Computed properties of TaNbWCu3 (Pm)

TaNbWCu3 was modelled from TaNbWRu3 (Pm; itself made from NbRu by substitution) by replacing Ru by Cu.

Structure relaxed by r2SCAN in our DFT code. Relaxed separately: PBEsol (our DFT code).

Computing times, on virtual CPUs of a shared AMD EPYC server
Method | k-points | One run
r2SCAN (our DFT code) | 9×13×6 | 3.1 min on 1 CPU
PBEsol (our DFT code) | 9×13×6 | 2 min on 1 CPU
LAK (VASP) | 9×13×6 | not given
HSE06 (our DFT code) | 7×11×5 | 2 min on 4 CPUs
HSE12 (our DFT code) | 7×11×5 | 2.4 min on 4 CPUs
One run is the wall time to compute the 6-atom cell from scratch, at fixed geometry with those k-points, plus any analysis of its bands, orbitals and charges, which differs between methods.

The cell's proportions changed by 28% as it relaxed. The plasma energy is the unscreened one, from the bands' slopes on the Fermi surface, which was sampled on a fine grid of its own, and not on the k-mesh. It is not the plasmon's energy, which is shifted by transitions between bands. Among metals that have been measured, Drude fits to optical data mostly come within 10% of such values for simple and noble metals. They are up to about 40% lower for transition metals and their compounds, and lower still for strongly correlated ones. The mean over directions is a root mean square. Spin-orbit coupling can matter with Ta and W: in tests on metals with 5d elements, it lowered the plasma energy by 5% typically and 17% at most. The resistivity is only the part that phonons cause in a perfect, ordered crystal, by the Boltzmann equation with harmonic phonons and no thermal expansion. In tests, half of 74 compounds measured 1.1 to 2 times r2SCAN's value, or 1.2 to 2.1 times PBEsol's, in part from their defects. A quarter measured more, carbides often several times as much, and a few about a third less than was computed. Spin-orbit coupling is left out, and can matter with Ta or W: in tests with Ta, W, Re, Ir and Pt, leaving it out put the resistivity 4 to 36% low. The mean over directions is the inverse of the mean conductivity, and is near a polycrystal's value.

The crystal is monoclinic (Pm). Its primitive cell in extended XYZ format, in Å:
6
Lattice="4.7214 0 0.4332 0 2.6966 0 -0.9077 0 6.7028" pbc="T T T"
Nb 3.003 0 2.55
Cu 1.449 1.348 6.906
Cu 0.685 1.348 2.194
Cu 3.135 1.348 4.956
Ta 0.811 0 4.577
W 4.719 0 0.442

Property | Method and value
Formation energy (eV/atom) | r2SCAN gives 0.192, PBEsol gives 0.171
Volume per atom (Å³) | r2SCAN gives 14.40, PBEsol gives 14.16
Resistivity from phonons at 300 K (mean over directions), in μΩ cm | r2SCAN gives 24.5, PBEsol gives 23.5
Drude plasma energy (mean over directions), in eV | r2SCAN gives 5.18, PBEsol gives 5.37

It has no band gap in r2SCAN. It has none in HSE06 or HSE12 either.

At 0 K, r2SCAN finds no imaginary vibration in a supercell of 180 atoms. In r2SCAN it is unstable against its elements.